TaGeW2Si2 (Amm2)

TaGeW2Si2 was derived from HfTiW2Si2 (Amm2; itself made from TiSi2 by substitution) by replacing Ti by Ge, then replacing Hf by Ta.

Structure relaxed by r2SCAN in our DFT code. Relaxed separately: PBEsol (our DFT code) and the machine-learned potential PET-OMAD-S.

Computing times, on virtual CPUs of a shared Intel Xeon server
Method | k-points | One run
r2SCAN (our DFT code) | 10×11×10 | 3.1 min on 1 CPU
r2SCAN (GPAW) | 10×11×10 | not given
PBEsol (our DFT code) | 10×11×10 | 1.9 min on 1 CPU
TM (VASP) | 10×11×10 | not given
r2SCAN+SOC (our DFT code) | 10×11×10 | 2.9 min on 2 CPUs
HSE06 (our DFT code) | 8×9×8 | 1.9 min on 6 CPUs
PET-OMAD-S | n/a | under 1 s on 1 CPU
One run is the wall time to compute the 6-atom cell from scratch, at fixed geometry with those k-points, plus any analysis of its bands, orbitals and charges, which differs between methods.

A machine-learned potential finds that this structure, once disturbed, distorts and gains at least 61 meV per atom. The density of states is a broadened average over interpolated bands, and can be 20% or more from the value at the Fermi level itself.

The crystal is orthorhombic, Amm2 (No. 38), with a = 3.352 Å, b = 4.289 Å, c = 12.540 Å. Its sites are Si 2b (1/2, 0, 0.2453), 2a (0, 0, 0.7541); Ge 2b (1/2, 0, 0.9265); Ta 2a (0, 0, 0.0885); W 2b (1/2, 0, 0.5931), 2a (0, 0, 0.3925).

Method | Formation energy (eV/atom) | Volume per atom (Å³) | Density of states at E_F (states/eV per atom)
r2SCAN | 0.177 | 15.02 | 0.52
PBEsol | 0.055 | 14.88 | 0.55
PET-OMAD-S | 0.050 | 14.88 | n/a

It has no band gap in r2SCAN, and the states at the Fermi level are mainly W d and Ta d. It has none in HSE06 either.

At 0 K, PET-OMAD-S finds it unstable, with imaginary vibration at the zone centre (down to 37i cm⁻¹). In r2SCAN it is unstable against its elements.